Relaxed structures: MgYAu4Al2

One point defect at a time was put into MgYAu4Al2: Mg vacancy; Al vacancy; Au vacancy (14-fold site). The perfect cell has 32 atoms. Its lattice was held, and the atoms relaxed.

MgYAu4Al2 (R-3m), relaxed in r2SCAN (VASP):
{"group": "R-3m", "cell": {"a": 4.457, "c": 25.722}, "sites": [["Al", "6c", 0, 0, 0.243], ["Au", "6c", 0, 0, 0.1289], ["Au", "6c", 0, 0, 0.3948], ["Mg", "3b", 0, 0, 0.5], ["Y", "3a", 0, 0, 0]]}

MgYAu4Al2 (R-3m), relaxed in PBEsol (VASP):
{"group": "R-3m", "cell": {"a": 4.452, "c": 25.264}, "sites": [["Al", "6c", 0, 0, 0.2445], ["Au", "6c", 0, 0, 0.1285], ["Au", "6c", 0, 0, 0.3934], ["Mg", "3b", 0, 0, 0.5], ["Y", "3a", 0, 0, 0]]}

A neutral Mg vacancy in MgYAu4Al2 (R-3m), 32-atom cell, relaxed in r2SCAN (VASP):
{"group": "R-3m", "cell": {"a": 8.913, "c": 25.722}, "sites": [["Al", "6c", 0, 0, 0.2389], ["Al", "18h", 0.0008, 0.5004, 0.2421], ["Au", "6c", 0, 0, 0.1281], ["Au", "6c", 0, 0, 0.4033], ["Au", "18h", 0.0045, 0.5022, 0.3948], ["Au", "18h", 0.0147, 0.5074, 0.1337], ["Mg", "9d", 0, 0.5, 0.5], ["Y", "3a", 0, 0, 0], ["Y", "9e", 0, 0.5, 0]]}

A neutral Mg vacancy in MgYAu4Al2 (R-3m), 32-atom cell, relaxed in PBEsol (VASP):
{"group": "R-3m", "cell": {"a": 8.903, "c": 25.264}, "sites": [["Al", "6c", 0, 0, 0.2398], ["Al", "18h", 0.0004, 0.5002, 0.2438], ["Au", "6c", 0, 0, 0.1279], ["Au", "6c", 0, 0, 0.4032], ["Au", "18h", 0.004, 0.502, 0.3934], ["Au", "18h", 0.0161, 0.508, 0.1331], ["Mg", "9d", 0, 0.5, 0.5], ["Y", "3a", 0, 0, 0], ["Y", "9e", 0, 0.5, 0]]}

A neutral Al vacancy in MgYAu4Al2 (R-3m), 32-atom cell, relaxed in r2SCAN (VASP):
{"group": "R3m", "cell": {"a": 8.913, "c": 25.722}, "sites": [["Al", "3a", 0, 0, 0.7523], ["Al", "9b", 0.1688, 0.3377, 0.0934], ["Al", "9b", 0.1692, 0.3384, 0.5742], ["Au", "3a", 0, 0, 0.1138], ["Au", "3a", 0, 0, 0.3962], ["Au", "3a", 0, 0, 0.6083], ["Au", "3a", 0, 0, 0.8605], ["Au", "9b", 0.0063, 0.5031, 0.3944], ["Au", "9b", 0.0073, 0.5037, 0.6041], ["Au", "9b", 0.1678, 0.3356, 0.4645], ["Au", "9b", 0.169, 0.3379, 0.2108], ["Mg", "3a", 0, 0, 0.5023], ["Mg", "9b", 0.1783, 0.3566, 0.8335], ["Y", "3a", 0, 0, 0.9974], ["Y", "9b", 0.0083, 0.5041, 0.0001]]}

A neutral Al vacancy in MgYAu4Al2 (R-3m), 32-atom cell, relaxed in PBEsol (VASP):
{"group": "R3m", "cell": {"a": 8.903, "c": 25.264}, "sites": [["Al", "3a", 0, 0, 0.2487], ["Al", "9b", 0.0034, 0.5017, 0.7572], ["Al", "9b", 0.0037, 0.5018, 0.2417], ["Au", "3a", 0, 0, 0.1377], ["Au", "3a", 0, 0, 0.3889], ["Au", "3a", 0, 0, 0.6036], ["Au", "3a", 0, 0, 0.8854], ["Au", "9b", 0.0033, 0.5017, 0.8697], ["Au", "9b", 0.0041, 0.502, 0.1227], ["Au", "9b", 0.1692, 0.3385, 0.7282], ["Au", "9b", 0.1692, 0.3385, 0.9406], ["Mg", "3a", 0, 0, 0.4967], ["Mg", "9b", 0.0208, 0.5104, 0.5], ["Y", "3a", 0, 0, 0.0029], ["Y", "9b", 0.1722, 0.3444, 0.3332]]}

A neutral Au vacancy (14-fold site) in MgYAu4Al2 (R-3m), 32-atom cell, relaxed in r2SCAN (VASP):
{"group": "R3m", "cell": {"a": 8.913, "c": 25.722}, "sites": [["Al", "3a", 0, 0, 0.2466], ["Al", "3a", 0, 0, 0.7551], ["Al", "9b", 0.1668, 0.3336, 0.0915], ["Al", "9b", 0.1676, 0.3352, 0.5763], ["Au", "3a", 0, 0, 0.3964], ["Au", "3a", 0, 0, 0.6049], ["Au", "3a", 0, 0, 0.8642], ["Au", "9b", 0.0023, 0.5012, 0.871], ["Au", "9b", 0.0042, 0.5021, 0.6039], ["Au", "9b", 0.1689, 0.3379, 0.4649], ["Au", "9b", 0.1696, 0.3392, 0.7283], ["Mg", "3a", 0, 0, 0.5006], ["Mg", "9b", 0.1794, 0.3588, 0.8311], ["Y", "3a", 0, 0, 0.0006], ["Y", "9b", 0.001, 0.5005, 0.0006]]}

A neutral Au vacancy (14-fold site) in MgYAu4Al2 (R-3m), 32-atom cell, relaxed in PBEsol (VASP):
{"group": "R3m", "cell": {"a": 8.903, "c": 25.264}, "sites": [["Al", "3a", 0, 0, 0.2459], ["Al", "3a", 0, 0, 0.7509], ["Al", "9b", 0.0006, 0.5003, 0.2434], ["Al", "9b", 0.0022, 0.5011, 0.7558], ["Au", "3a", 0, 0, 0.1347], ["Au", "3a", 0, 0, 0.3936], ["Au", "3a", 0, 0, 0.6053], ["Au", "9b", 0.0002, 0.5001, 0.1277], ["Au", "9b", 0.0048, 0.5024, 0.6067], ["Au", "9b", 0.0054, 0.5027, 0.869], ["Au", "9b", 0.1685, 0.3369, 0.7286], ["Mg", "3a", 0, 0, 0.4997], ["Mg", "9b", 0.0281, 0.5141, 0.5025], ["Y", "3a", 0, 0, 0.9995], ["Y", "9b", 0.1672, 0.3345, 0.3327]]}
